Relaxed structures: CaGaN

The amount of Zn in CaGaN was varied, by putting it in place of one Ga atom in cells of 24 and 12 atoms. In each cell the atoms and the lattice relaxed.

CaGaN (P4/nmm), relaxed in PBE (VASP):
{"group": "P4/nmm", "origin": 2, "cell": {"a": 3.598, "c": 7.559}, "sites": [["Ca", "2c", 0.25, 0.25, 0.3513], ["Ga", "2c", 0.25, 0.25, 0.9172], ["N", "2c", 0.25, 0.25, 0.6708]]}

Zn substituting for Ga in CaGaN (P4/nmm), 12.5% Zn, relaxed in PBE (VASP):
{"group": "I4mm", "cell": {"a": 7.16, "c": 15.238}, "sites": [["Ca", "2a", 0, 0, 0.424], ["Ca", "2a", 0, 0, 0.9284], ["Ca", "4b", 0, 0.5, 0.4266], ["Ca", "8c", 0.2468, 0.2468, 0.5744], ["Ga", "2a", 0, 0, 0.208], ["Ga", "4b", 0, 0.5, 0.2082], ["Ga", "8c", 0.2438, 0.2438, 0.7926], ["N", "2a", 0, 0, 0.0865], ["N", "2a", 0, 0, 0.58], ["N", "4b", 0, 0.5, 0.0862], ["N", "8c", 0.2492, 0.2492, 0.9145], ["Zn", "2a", 0, 0, 0.705]]}

Zn substituting for Ga in CaGaN (P4/nmm), 25% Zn, relaxed in PBE (VASP):
12
Lattice="-3.5698 3.5698 0 -3.5698 -3.5698 0 3.5698 0 7.6648" pbc="T T T"
Ga -5.355 0 0.662
Ga -1.785 0 0.662
N -5.355 0 2.517
N -1.785 0 2.517
Ca -3.57 -1.785 2.715
Ca -3.57 1.785 2.713
Ca -1.785 0 4.978
Ca 1.785 0 4.978
N 0 1.785 5.076
N 0 -1.785 5.172
Ga 0 -1.785 7.026
Zn 0 1.785 6.973
